PbZnSnS4 (R3m)

PbZnSnS4 was modelled from PbZnGeS4 (R3m; itself made from ZnIn2S4 by substitution) by replacing Ge by Sn.

How was it computed?
Structure relaxed by PBE+D3(BJ) in the program VASP.

Computing times, on virtual CPUs of a shared server
Method | k-points | One run
PBE+D3(BJ) (VASP) | 12×12×12 | 2.3 min on 8 CPUs
One run is the wall time to compute the 7-atom cell from scratch, at fixed geometry with those k-points, plus any analysis of its bands, orbitals and charges, which differs between methods.

A machine-learned potential finds that this structure, once disturbed, distorts and gains at least 23 meV per atom. The density of states is a broadened average over interpolated bands, and can be 20% or more from the value at the Fermi level itself. The formation energy's elemental references include the S8 molecule.

Where are the atoms?
The crystal is trigonal (R3m). Its primitive cell in extended XYZ format, in Å:
7
Lattice="-3.8081 0 0 1.904 -3.2979 0 1.904 1.0993 14.0271" pbc="T T T"
S 0 -2.199 11.986
S 0 -2.199 0.849
S 1.904 -1.099 8.898
S 0 0 6.02
Zn 1.904 -1.099 11.581
Sn 0 -2.199 7.46
Pb 0 0 2.353

What does the calculation predict?
Property | PBE+D3(BJ)
Formation energy (eV/atom) | −0.477
Volume per atom (Å³) | 25.17
Density of states at E_F (states/eV per atom) | 0.28

It has no band gap in PBE+D3(BJ), and the states at the Fermi level are mainly S p.